Relaxed structures: NbAgCo4

In NbAgCo4, a fraction x of the Co atoms was replaced by Ni. Every composition used one cell of 6 atoms with 4 of these sites, and the atoms and the lattice relaxed.

NbAgCo4 (F-43m), spin-polarized, relaxed in BEEF-vdW (VASP) (doubtful):
{"group": "F-43m", "cell": {"a": 6.782}, "sites": [["Ag", "4c", 0.25, 0.25, 0.25], ["Co", "16e", 0.1252, 0.1252, 0.6252], ["Nb", "4a", 0, 0, 0]]}

NbAgCo3Ni (R3m), spin-polarized, relaxed in BEEF-vdW (VASP) (doubtful):
{"group": "R3m", "cell": {"a": 4.756, "c": 11.93}, "sites": [["Ag", "3a", 0, 0, 0.2504], ["Co", "9b", 0.1671, 0.3343, 0.4576], ["Nb", "3a", 0, 0, 0.0029], ["Ni", "3a", 0, 0, 0.6239]]}

NbAgCo2Ni2 (Imm2), spin-polarized, relaxed in BEEF-vdW (VASP):
{"group": "Imm2", "cell": {"a": 4.735, "b": 4.8, "c": 6.839}, "sites": [["Ag", "2b", 0, 0.5, 0.749], ["Co", "4c", 0.2482, 0.5, 0.1254], ["Nb", "2a", 0, 0, 0.9954], ["Ni", "4d", 0, 0.2503, 0.3774]]}

NbAgCo2Ni2 (Imm2), spin-polarized, relaxed in HSE06 (our DFT code) (doubtful):
{"group": "Imm2", "cell": {"a": 4.735, "b": 4.947, "c": 6.738}, "sites": [["Ag", "2b", 0, 0.5, 0.2518], ["Co", "4c", 0.2473, 0.5, 0.8739], ["Nb", "2a", 0, 0, 0.0081], ["Ni", "4d", 0, 0.2502, 0.6211]]}

NbAgCoNi3 (R3m), relaxed in BEEF-vdW (VASP):
{"group": "R3m", "cell": {"a": 4.775, "c": 11.767}, "sites": [["Ag", "3a", 0, 0, 0.2497], ["Co", "3a", 0, 0, 0.6253], ["Nb", "3a", 0, 0, 0.9986], ["Ni", "9b", 0.0004, 0.5002, 0.1255]]}

NbAgNi4 (F-43m), relaxed in BEEF-vdW (VASP):
{"group": "F-43m", "cell": {"a": 6.781}, "sites": [["Ag", "4c", 0.25, 0.25, 0.25], ["Nb", "4a", 0, 0, 0], ["Ni", "16e", 0.125, 0.125, 0.625]]}

NbAgNi4 (F-43m), relaxed in HSE06 (our DFT code):
{"group": "F-43m", "cell": {"a": 6.673}, "sites": [["Ag", "4c", 0.25, 0.25, 0.25], ["Nb", "4a", 0, 0, 0], ["Ni", "16e", 0.1251, 0.1251, 0.6251]]}
